Relaxed structures: Sc3In2GaN6

In Sc3In2GaN6, every In atom was replaced by Al or Y. Each began in the structure of Sc3In2GaN6, and the atoms and the lattice relaxed within its symmetry.

Sc3In2GaN6 (P3m1), relaxed in r2SCAN:
{"group": "P3m1", "cell": {"a": 3.493, "c": 16.192}, "sites": [["Ga", "1b", "1/3", "2/3", 0.0022], ["In", "1b", "1/3", "2/3", 0.3267], ["In", "1b", "1/3", "2/3", 0.6708], ["N", "1b", "1/3", "2/3", 0.1209], ["N", "1b", "1/3", "2/3", 0.4619], ["N", "1b", "1/3", "2/3", 0.8059], ["N", "1c", "2/3", "1/3", 0.2829], ["N", "1c", "2/3", "1/3", 0.627], ["N", "1c", "2/3", "1/3", 0.9717], ["Sc", "1c", "2/3", "1/3", 0.1525], ["Sc", "1c", "2/3", "1/3", 0.4966], ["Sc", "1c", "2/3", "1/3", 0.8408]]}

Sc3In2GaN6 (P3m1), relaxed in PBEsol:
{"group": "P3m1", "cell": {"a": 3.482, "c": 16.093}, "sites": [["Ga", "1b", "1/3", "2/3", 0.0016], ["In", "1b", "1/3", "2/3", 0.3268], ["In", "1b", "1/3", "2/3", 0.6709], ["N", "1b", "1/3", "2/3", 0.1212], ["N", "1b", "1/3", "2/3", 0.4624], ["N", "1b", "1/3", "2/3", 0.8065], ["N", "1c", "2/3", "1/3", 0.2827], ["N", "1c", "2/3", "1/3", 0.627], ["N", "1c", "2/3", "1/3", 0.9716], ["Sc", "1c", "2/3", "1/3", 0.1522], ["Sc", "1c", "2/3", "1/3", 0.4964], ["Sc", "1c", "2/3", "1/3", 0.8407]]}

Sc3In2GaN6 (P3m1), relaxed in r2SCAN+D3(BJ):
{"group": "P3m1", "cell": {"a": 3.484, "c": 16.103}, "sites": [["Ga", "1b", "1/3", "2/3", 0.0019], ["In", "1b", "1/3", "2/3", 0.3265], ["In", "1b", "1/3", "2/3", 0.6707], ["N", "1b", "1/3", "2/3", 0.121], ["N", "1b", "1/3", "2/3", 0.462], ["N", "1b", "1/3", "2/3", 0.8062], ["N", "1c", "2/3", "1/3", 0.283], ["N", "1c", "2/3", "1/3", 0.6272], ["N", "1c", "2/3", "1/3", 0.972], ["Sc", "1c", "2/3", "1/3", 0.1522], ["Sc", "1c", "2/3", "1/3", 0.4965], ["Sc", "1c", "2/3", "1/3", 0.8408]]}

Sc3In2GaN6 (P3m1), relaxed in HISS:
{"group": "P3m1", "cell": {"a": 3.472, "c": 16.083}, "sites": [["Ga", "1b", "1/3", "2/3", 0.0023], ["In", "1b", "1/3", "2/3", 0.3267], ["In", "1b", "1/3", "2/3", 0.6701], ["N", "1b", "1/3", "2/3", 0.1209], ["N", "1b", "1/3", "2/3", 0.4613], ["N", "1b", "1/3", "2/3", 0.8048], ["N", "1c", "2/3", "1/3", 0.2843], ["N", "1c", "2/3", "1/3", 0.6278], ["N", "1c", "2/3", "1/3", 0.9717], ["Sc", "1c", "2/3", "1/3", 0.1532], ["Sc", "1c", "2/3", "1/3", 0.4967], ["Sc", "1c", "2/3", "1/3", 0.8402]]}

Sc3Al2GaN6 (P3m1), relaxed in r2SCAN:
{"group": "P3m1", "cell": {"a": 3.337, "c": 15.585}, "sites": [["Al", "1b", "1/3", "2/3", 0.3355], ["Al", "1b", "1/3", "2/3", 0.6657], ["Ga", "1b", "1/3", "2/3", 0.0002], ["N", "1b", "1/3", "2/3", 0.1253], ["N", "1b", "1/3", "2/3", 0.4557], ["N", "1b", "1/3", "2/3", 0.7859], ["N", "1c", "2/3", "1/3", 0.3039], ["N", "1c", "2/3", "1/3", 0.6341], ["N", "1c", "2/3", "1/3", 0.9649], ["Sc", "1c", "2/3", "1/3", 0.1658], ["Sc", "1c", "2/3", "1/3", 0.4961], ["Sc", "1c", "2/3", "1/3", 0.8267]]}

Sc3Al2GaN6 (P3m1), relaxed in PBEsol:
{"group": "P3m1", "cell": {"a": 3.338, "c": 15.428}, "sites": [["Al", "1b", "1/3", "2/3", 0.3349], ["Al", "1b", "1/3", "2/3", 0.6649], ["Ga", "1b", "1/3", "2/3", 0.9998], ["N", "1b", "1/3", "2/3", 0.1265], ["N", "1b", "1/3", "2/3", 0.4567], ["N", "1b", "1/3", "2/3", 0.7866], ["N", "1c", "2/3", "1/3", 0.3042], ["N", "1c", "2/3", "1/3", 0.6341], ["N", "1c", "2/3", "1/3", 0.9651], ["Sc", "1c", "2/3", "1/3", 0.1656], ["Sc", "1c", "2/3", "1/3", 0.4955], ["Sc", "1c", "2/3", "1/3", 0.826]]}

Sc3Al2GaN6 (P3m1), relaxed in r2SCAN+D3(BJ):
{"group": "P3m1", "cell": {"a": 3.328, "c": 15.507}, "sites": [["Al", "1b", "1/3", "2/3", 0.3354], ["Al", "1b", "1/3", "2/3", 0.6655], ["Ga", "1b", "1/3", "2/3", 0], ["N", "1b", "1/3", "2/3", 0.1255], ["N", "1b", "1/3", "2/3", 0.4558], ["N", "1b", "1/3", "2/3", 0.786], ["N", "1c", "2/3", "1/3", 0.3041], ["N", "1c", "2/3", "1/3", 0.6343], ["N", "1c", "2/3", "1/3", 0.9651], ["Sc", "1c", "2/3", "1/3", 0.1658], ["Sc", "1c", "2/3", "1/3", 0.496], ["Sc", "1c", "2/3", "1/3", 0.8266]]}

Sc3Al2GaN6 (P3m1), relaxed in HISS:
{"group": "P3m1", "cell": {"a": 3.327, "c": 15.476}, "sites": [["Al", "1b", "1/3", "2/3", 0.3356], ["Al", "1b", "1/3", "2/3", 0.6659], ["Ga", "1b", "1/3", "2/3", 0.0002], ["N", "1b", "1/3", "2/3", 0.1253], ["N", "1b", "1/3", "2/3", 0.4559], ["N", "1b", "1/3", "2/3", 0.7862], ["N", "1c", "2/3", "1/3", 0.3038], ["N", "1c", "2/3", "1/3", 0.6341], ["N", "1c", "2/3", "1/3", 0.9652], ["Sc", "1c", "2/3", "1/3", 0.1654], ["Sc", "1c", "2/3", "1/3", 0.4957], ["Sc", "1c", "2/3", "1/3", 0.8265]]}

Sc3Y2GaN6 (P3m1), relaxed in r2SCAN:
{"group": "P3m1", "cell": {"a": 3.824, "c": 13.66}, "sites": [["Ga", "1b", "1/3", "2/3", 0.9807], ["N", "1b", "1/3", "2/3", 0.1307], ["N", "1b", "1/3", "2/3", 0.4797], ["N", "1b", "1/3", "2/3", 0.8289], ["N", "1c", "2/3", "1/3", 0.3064], ["N", "1c", "2/3", "1/3", 0.6493], ["N", "1c", "2/3", "1/3", 0.9802], ["Sc", "1c", "2/3", "1/3", 0.1329], ["Sc", "1c", "2/3", "1/3", 0.481], ["Sc", "1c", "2/3", "1/3", 0.8295], ["Y", "1b", "1/3", "2/3", 0.3068], ["Y", "1b", "1/3", "2/3", 0.6538]]}

Sc3Y2GaN6 (P3m1), relaxed in PBEsol (doubtful: the cell's symmetry or starting geometry may have kept it from a lower structure):
{"group": "P3m1", "cell": {"a": 3.802, "c": 13.576}, "sites": [["Ga", "1b", "1/3", "2/3", 0.9805], ["N", "1b", "1/3", "2/3", 0.1322], ["N", "1b", "1/3", "2/3", 0.4798], ["N", "1b", "1/3", "2/3", 0.8276], ["N", "1c", "2/3", "1/3", 0.3075], ["N", "1c", "2/3", "1/3", 0.6495], ["N", "1c", "2/3", "1/3", 0.9801], ["Sc", "1c", "2/3", "1/3", 0.1334], ["Sc", "1c", "2/3", "1/3", 0.4806], ["Sc", "1c", "2/3", "1/3", 0.8282], ["Y", "1b", "1/3", "2/3", 0.3071], ["Y", "1b", "1/3", "2/3", 0.6534]]}

Sc3Y2GaN6 (P3m1), relaxed in r2SCAN+D3(BJ):
{"group": "P3m1", "cell": {"a": 3.81, "c": 13.617}, "sites": [["Ga", "1b", "1/3", "2/3", 0.9803], ["N", "1b", "1/3", "2/3", 0.131], ["N", "1b", "1/3", "2/3", 0.4799], ["N", "1b", "1/3", "2/3", 0.8289], ["N", "1c", "2/3", "1/3", 0.3077], ["N", "1c", "2/3", "1/3", 0.6506], ["N", "1c", "2/3", "1/3", 0.9801], ["Sc", "1c", "2/3", "1/3", 0.1324], ["Sc", "1c", "2/3", "1/3", 0.4804], ["Sc", "1c", "2/3", "1/3", 0.8285], ["Y", "1b", "1/3", "2/3", 0.3066], ["Y", "1b", "1/3", "2/3", 0.6537]]}

Sc3Y2GaN6 (P3m1), relaxed in HISS:
{"group": "P3m1", "cell": {"a": 3.812, "c": 13.56}, "sites": [["Ga", "1b", "1/3", "2/3", 0.98], ["N", "1b", "1/3", "2/3", 0.1301], ["N", "1b", "1/3", "2/3", 0.48], ["N", "1b", "1/3", "2/3", 0.8299], ["N", "1c", "2/3", "1/3", 0.3082], ["N", "1c", "2/3", "1/3", 0.6518], ["N", "1c", "2/3", "1/3", 0.98], ["Sc", "1c", "2/3", "1/3", 0.1314], ["Sc", "1c", "2/3", "1/3", 0.48], ["Sc", "1c", "2/3", "1/3", 0.8286], ["Y", "1b", "1/3", "2/3", 0.3062], ["Y", "1b", "1/3", "2/3", 0.6538]]}

Sc3Y2GaN6 (P3m1), held on the lattice of Sc3In2GaN6, relaxed in r2SCAN:
{"group": "P3m1", "cell": {"a": 3.493, "c": 16.193}, "sites": [["Ga", "1b", "1/3", "2/3", 0.0042], ["N", "1b", "1/3", "2/3", 0.122], ["N", "1b", "1/3", "2/3", 0.4623], ["N", "1b", "1/3", "2/3", 0.812], ["N", "1c", "2/3", "1/3", 0.275], ["N", "1c", "2/3", "1/3", 0.6241], ["N", "1c", "2/3", "1/3", 0.9775], ["Sc", "1c", "2/3", "1/3", 0.1478], ["Sc", "1c", "2/3", "1/3", 0.4967], ["Sc", "1c", "2/3", "1/3", 0.8482], ["Y", "1b", "1/3", "2/3", 0.3202], ["Y", "1b", "1/3", "2/3", 0.67]]}

Sc3Y2GaN6 (P3m1), held on the lattice of Sc3In2GaN6, relaxed in PBEsol:
{"group": "P3m1", "cell": {"a": 3.482, "c": 16.094}, "sites": [["Ga", "1b", "1/3", "2/3", 0.004], ["N", "1b", "1/3", "2/3", 0.1229], ["N", "1b", "1/3", "2/3", 0.4625], ["N", "1b", "1/3", "2/3", 0.8117], ["N", "1c", "2/3", "1/3", 0.2754], ["N", "1c", "2/3", "1/3", 0.624], ["N", "1c", "2/3", "1/3", 0.9774], ["Sc", "1c", "2/3", "1/3", 0.148], ["Sc", "1c", "2/3", "1/3", 0.4964], ["Sc", "1c", "2/3", "1/3", 0.8477], ["Y", "1b", "1/3", "2/3", 0.3203], ["Y", "1b", "1/3", "2/3", 0.6696]]}

Sc3Y2GaN6 (P3m1), held on the lattice of Sc3In2GaN6, relaxed in r2SCAN+D3(BJ):
{"group": "P3m1", "cell": {"a": 3.484, "c": 16.104}, "sites": [["Ga", "1b", "1/3", "2/3", 0.004], ["N", "1b", "1/3", "2/3", 0.1222], ["N", "1b", "1/3", "2/3", 0.4624], ["N", "1b", "1/3", "2/3", 0.8123], ["N", "1c", "2/3", "1/3", 0.275], ["N", "1c", "2/3", "1/3", 0.6242], ["N", "1c", "2/3", "1/3", 0.9778], ["Sc", "1c", "2/3", "1/3", 0.1474], ["Sc", "1c", "2/3", "1/3", 0.4965], ["Sc", "1c", "2/3", "1/3", 0.8483], ["Y", "1b", "1/3", "2/3", 0.32], ["Y", "1b", "1/3", "2/3", 0.6699]]}

Sc3Y2GaN6 (P3m1), held on the lattice of Sc3In2GaN6, relaxed in HISS:
{"group": "P3m1", "cell": {"a": 3.472, "c": 16.079}, "sites": [["Ga", "1b", "1/3", "2/3", 0.0043], ["N", "1b", "1/3", "2/3", 0.1217], ["N", "1b", "1/3", "2/3", 0.4622], ["N", "1b", "1/3", "2/3", 0.8119], ["N", "1c", "2/3", "1/3", 0.2753], ["N", "1c", "2/3", "1/3", 0.6245], ["N", "1c", "2/3", "1/3", 0.9774], ["Sc", "1c", "2/3", "1/3", 0.1479], ["Sc", "1c", "2/3", "1/3", 0.4969], ["Sc", "1c", "2/3", "1/3", 0.8481], ["Y", "1b", "1/3", "2/3", 0.3201], ["Y", "1b", "1/3", "2/3", 0.6698]]}
